Relaxed structures: KAuSeO6

Hydrostatic pressure was applied to KAuSeO6. The atoms and the lattice relaxed at each pressure.

KAuSeO6 (P312), relaxed in PBEsol+D3 (GPAW):
{"group": "P312", "cell": {"a": 5.067, "c": 5.882}, "sites": [["Au", "1d", "1/3", "2/3", 0.5], ["K", "1a", 0, 0, 0], ["O", "6l", 0.3864, 0.0321, 0.6794], ["Se", "1f", "2/3", "1/3", 0.5]]}

KAuSeO6 (P312), at 4 GPa, relaxed in PBE (VASP):
{"group": "P312", "cell": {"a": 5.072, "c": 5.761}, "sites": [["Au", "1d", "1/3", "2/3", 0.5], ["K", "1a", 0, 0, 0], ["O", "6l", 0.3854, 0.0285, 0.6838], ["Se", "1f", "2/3", "1/3", 0.5]]}

KAuSeO6 (P312), at 4 GPa, relaxed in PBEsol+D3 (GPAW):
{"group": "P312", "cell": {"a": 5.031, "c": 5.571}, "sites": [["Au", "1d", "1/3", "2/3", 0.5], ["K", "1a", 0, 0, 0], ["O", "6l", 0.3864, 0.0319, 0.6892], ["Se", "1f", "2/3", "1/3", 0.5]]}

KAuSeO6 (P312), at 8 GPa, relaxed in PBE (VASP):
{"group": "P312", "cell": {"a": 5.041, "c": 5.514}, "sites": [["Au", "1d", "1/3", "2/3", 0.5], ["K", "1a", 0, 0, 0], ["O", "6l", 0.3858, 0.0284, 0.6917], ["Se", "1f", "2/3", "1/3", 0.5]]}

KAuSeO6 (P312), at 8 GPa, relaxed in PBEsol+D3 (GPAW):
{"group": "P312", "cell": {"a": 5.01, "c": 5.337}, "sites": [["Au", "1d", "1/3", "2/3", 0.5], ["K", "1a", 0, 0, 0], ["O", "6l", 0.3875, 0.0319, 0.6972], ["Se", "1f", "2/3", "1/3", 0.5]]}

KAuSeO6 (P312), at 12 GPa, relaxed in PBE (VASP):
{"group": "P312", "cell": {"a": 5.021, "c": 5.316}, "sites": [["Au", "1d", "1/3", "2/3", 0.5], ["K", "1a", 0, 0, 0], ["O", "6l", 0.3869, 0.0283, 0.6984], ["Se", "1f", "2/3", "1/3", 0.5]]}

KAuSeO6 (P312), at 12 GPa, relaxed in PBEsol+D3 (GPAW):
{"group": "P312", "cell": {"a": 4.999, "c": 5.137}, "sites": [["Au", "1d", "1/3", "2/3", 0.5], ["K", "1a", 0, 0, 0], ["O", "6l", 0.3893, 0.0318, 0.7045], ["Se", "1f", "2/3", "1/3", 0.5]]}
